BaCoO2 (Cmcm)

This crystal was built from BaNiO2 (Cmcm) by replacing Ni by Co.

Structure relaxed by r2SCAN in a DFT program. Relaxed separately: the hybrid HSE06 and PBEsol.

Computing times, on virtual CPUs of a shared AMD EPYC server
Method | k-points | One run
r2SCAN | 8×8×8 | 2.6 min on 1 CPU
PBEsol | 8×8×8 | 1.7 min on 1 CPU
r2SCAN+rVV10 | 8×8×8 | 89 s on 4 CPUs
HSE06 | 8×8×8 | 3.6 min on 16 CPUs
One run is the wall time to compute the 8-atom cell from scratch, at fixed geometry with those k-points, plus any analysis of its bands, orbitals and charges, which differs between methods.

The density of states is a broadened average over interpolated bands, and can be 20% or more from the value at the Fermi level itself. The spins were started parallel, and another order may lie lower. A review of the runs doubts the highest phonon at Γ from HSE06, as the run may have ended in a false, metastable or unconverged electronic or spin state.

The crystal is orthorhombic (Cmcm). Its primitive cell in POSCAR format:
BaCoO2
1.0
2.8347 -4.6743 0
2.8347 4.6743 0
0 0 4.731
O Co Ba
4 2 2
Direct
0.1366 0.2994 0.75
0.8634 0.7006 0.25
0.2994 0.1366 0.25
0.7006 0.8634 0.75
0 0 0.5
0 0 0
0.6536 0.3464 0.75
0.3464 0.6536 0.25

At 0 K, r2SCAN finds it unstable, with imaginary vibration at the zone centre (down to 283i cm⁻¹), though PBEsol finds no imaginary vibration at the zone centre.

Band gap (eV): r2SCAN gives 0.53, HSE06 gives 2.35, PBEsol gives 0.00
Formation energy (eV/atom): r2SCAN gives −2.057, HSE06 gives −2.016
Spin moment per atom (μB): r2SCAN gives 0.25, HSE06 gives 0.25, PBEsol gives 0.15
Volume per atom (Å³): r2SCAN gives 15.67, HSE06 gives 15.88
Density of states at E_F (states/eV per atom): PBEsol gives 0.36
Highest phonon at Γ (cm⁻¹): r2SCAN gives 625, HSE06 gives 597

In r2SCAN the valence edge is mainly Co d; the conduction edge is mainly Co d. The force field rigid-ion Morse disagrees on the volume per atom, giving 17.28 Å³. The machine-learned potential SevenNet-l3i5 disagrees on the highest TO phonon at Γ, giving 438 cm⁻¹. PBEsol+DMFT in the program w2dynamics has no result, as its Monte Carlo chains stayed in different states.